Relaxed structures: TaV2

In TaV2, every Ta atom was replaced by Zr or W. Each began in the structure of TaV2, and the atoms and the lattice relaxed within its symmetry.

WV2 (Fd-3m), held on the lattice of TaV2, relaxed in PBEsol (Quantum ESPRESSO):
{"group": "Fd-3m", "origin": 2, "cell": {"a": 7.047}, "sites": [["V", "16c", 0, 0, 0], ["W", "8b", 0.125, 0.125, 0.625]]}
